Relaxed structures: CdTlF6

In CdTlF6, every Tl atom was replaced by Al or Ga. Each began in the structure of CdTlF6, and the atoms and the lattice relaxed within its symmetry.

CdTlF6 (R-3), relaxed in r2SCAN (our DFT code) (doubtful):
{"group": "R-3", "cell": {"a": 5.565, "c": 14.954}, "sites": [["Cd", "3b", 0, 0, 0.5], ["F", "18f", 0.0002, 0.6159, 0.7497], ["Tl", "3a", 0, 0, 0]]}

CdTlF6 (R-3), relaxed in PBEsol (VASP):
{"group": "R-3", "cell": {"a": 5.608, "c": 14.884}, "sites": [["Cd", "3b", 0, 0, 0.5], ["F", "18f", 0.0006, 0.3854, 0.7497], ["Tl", "3a", 0, 0, 0]]}

CdTlF6 (R-3), relaxed in r2SCAN+SOC (our DFT code):
{"group": "R-3", "cell": {"a": 5.559, "c": 14.953}, "sites": [["Cd", "3b", 0, 0, 0.5], ["F", "18f", 0.0007, 0.3842, 0.7496], ["Tl", "3a", 0, 0, 0]]}

CdAlF6 (R-3), relaxed in PBEsol (VASP):
{"group": "R-3", "cell": {"a": 5.074, "c": 13.772}, "sites": [["Al", "3a", 0, 0, 0], ["Cd", "3b", 0, 0, 0.5], ["F", "18f", 0.0046, 0.2937, 0.0753]]}

CdAlF6 (R-3), relaxed in r2SCAN+SOC (our DFT code):
{"group": "R-3", "cell": {"a": 5.006, "c": 13.777}, "sites": [["Al", "3a", 0, 0, 0], ["Cd", "3b", 0, 0, 0.5], ["F", "18f", 0.0003, 0.294, 0.0752]]}

CdGaF6 (R-3), relaxed in PBEsol (VASP):
{"group": "R-3", "cell": {"a": 5.133, "c": 14.044}, "sites": [["Cd", "3b", 0, 0, 0.5], ["F", "18f", 0.0065, 0.3059, 0.0774], ["Ga", "3a", 0, 0, 0]]}

CdGaF6 (R-3), relaxed in r2SCAN+SOC (our DFT code):
{"group": "R-3", "cell": {"a": 5.08, "c": 14.046}, "sites": [["Cd", "3b", 0, 0, 0.5], ["F", "18f", 0.0066, 0.3066, 0.0772], ["Ga", "3a", 0, 0, 0]]}

CdAlF6 (R-3m), held on the lattice of CdTlF6, relaxed in r2SCAN (our DFT code) (doubtful):
{"group": "R-3m", "cell": {"a": 5.567, "c": 14.952}, "sites": [["Al", "3a", 0, 0, 0], ["Cd", "3b", 0, 0, 0.5], ["F", "18h", 0.0296, 0.5148, 0.7377]]}

CdAlF6 (started in R-3m), held on the lattice of CdTlF6, relaxed in PBEsol (VASP):
{"group": "R-3", "cell": {"a": 5.608, "c": 14.885}, "sites": [["Al", "3a", 0, 0, 0], ["Cd", "3b", 0, 0, 0.5], ["F", "18f", 0.0302, 0.5142, 0.7382]]}

CdAlF6 (R-3m), held on the lattice of CdTlF6, relaxed in r2SCAN+SOC (our DFT code):
{"group": "R-3m", "cell": {"a": 5.563, "c": 14.949}, "sites": [["Al", "3a", 0, 0, 0], ["Cd", "3b", 0, 0, 0.5], ["F", "18h", 0.0294, 0.5147, 0.7377]]}
